Crystal record: Al2AsSb (P4/mmm)

Al2AsSb was built from In2PSb (P4/mmm; itself made from InSb by substitution) by replacing In by Al, then replacing P by As.

Method
VASP relaxed the cell in r2SCAN, with PBE PAW potentials (Al, As, Sb), a 520 eV cutoff, Gaussian smearing of 0.1 eV. A copy was also relaxed with the machine-learned potential PET-MAD-S 1.6.

Computing times, on virtual CPUs of a shared Intel Xeon server
Method | k-points | One run
r2SCAN (VASP) | 10×10×7 | not given
r2SCAN (GPAW) | 10×10×7 | 2 min on 6 CPUs
MS2 (GPAW) | 10×10×7 | 4.1 min on 2 CPUs
PET-MAD-S 1.6 | n/a | under 1 s on 1 CPU
One run is the wall time to compute the 4-atom cell from scratch, at fixed geometry with those k-points, plus any analysis of its bands, orbitals and charges, which differs between methods.

A machine-learned potential finds that this structure, once disturbed, distorts and gains at least 72 meV per atom. r2SCAN: This metal's shear constants change too much with the k-mesh or smearing to give. The Fermi velocity is from interpolated bands, which at times puts it 10 to 20% too low. The density of states is a broadened average over interpolated bands, and can be 20% or more from the value at the Fermi level itself.

Structure
data_Al2AsSb
_symmetry_space_group_name_H-M 'P4/mmm'
_symmetry_Int_Tables_number 123
_cell_length_a 3.91
_cell_length_b 3.91
_cell_length_c 5.504
_cell_angle_alpha 90
_cell_angle_beta 90
_cell_angle_gamma 90
loop_
_atom_site_label
_atom_site_fract_x
_atom_site_fract_y
_atom_site_fract_z
As1 0.5 0.5 0
Al1 0 0 0
Al2 0.5 0.5 0.5
Sb1 0 0 0.5

Properties
Formation energy (eV/atom): r2SCAN gives −0.036, PET-MAD-S 1.6 gives −0.045
Volume per atom (Å³): r2SCAN gives 21.04, PET-MAD-S 1.6 gives 21.02
Bulk modulus (GPa): r2SCAN gives 76, PET-MAD-S 1.6 gives 74
Density of states at E_F (states/eV per atom): r2SCAN gives 0.49
Mean Fermi velocity (10⁵ m/s): r2SCAN gives 6.4

It has no band gap in r2SCAN, and the states at the Fermi level are mainly As p and Sb p.

Stability
At 0 K, PET-MAD-S 1.6 finds it unstable, with imaginary vibration at the zone centre (down to 88i cm⁻¹).